Monoclinic EuTaSe4 from first principles

EuTaSe4 was derived from EuTaO4 (C2/c) by replacing O by Se.

Structure relaxed by PBEsol in the program VASP. Also run on that structure: r2SCAN (VASP).

Computing times, on virtual CPUs of a shared Intel Xeon server
Method | k-points | One run
PBEsol (VASP) | 6×6×7 | 20 min on 16 CPUs
r2SCAN (VASP) | 6×6×7 | 56 min on 16 CPUs
One run is the wall time to compute the 12-atom cell from scratch, at fixed geometry with those k-points, plus any analysis of its bands, orbitals and charges, which differs between methods.

PBEsol: Without U the 4f levels lie too near the Fermi level. r2SCAN: Without U the 4f levels lie too near the Fermi level. The density of states is a broadened average over interpolated bands, and can be 20% or more from the value at the Fermi level itself. The spins were started parallel, and another order may lie lower. A review of the runs doubts the density of states from PBEsol (VASP), as the average over energy may be far from the value at the Fermi level itself, and can even change the other way.

Property | PBEsol | r2SCAN
Formation energy (eV/atom) | −1.008 | n/a
Spin moment per atom (μB) | 1.07 | 1.06
Volume per atom (Å³) | 24.69 | n/a
Density of states within 0.4 eV of E_F (states/eV per atom) | 1.37 | 0.69

It has no band gap in PBEsol, and the states at the Fermi level are mainly Eu f. The machine-learned potential SevenNet-0 has no result, as it relaxes the crystal to another structure.

The crystal is monoclinic (C2/c). Its primitive cell in POSCAR format:
EuTaSe4
1.0
3.9735 -7.0803 0.151
3.9735 7.0803 0.151
-3.5355 0 5.1311
Se Eu Ta
8 2 2
Direct
0.8268 0.4031 0.6081
0.1732 0.5969 0.3919
0.5969 0.1732 0.8919
0.4031 0.8268 0.1081
0.7841 0.7072 0.2303
0.2159 0.2928 0.7697
0.2928 0.2159 0.2697
0.7072 0.7841 0.7303
0.8721 0.1279 0.25
0.1279 0.8721 0.75
0.4218 0.5782 0.25
0.5782 0.4218 0.75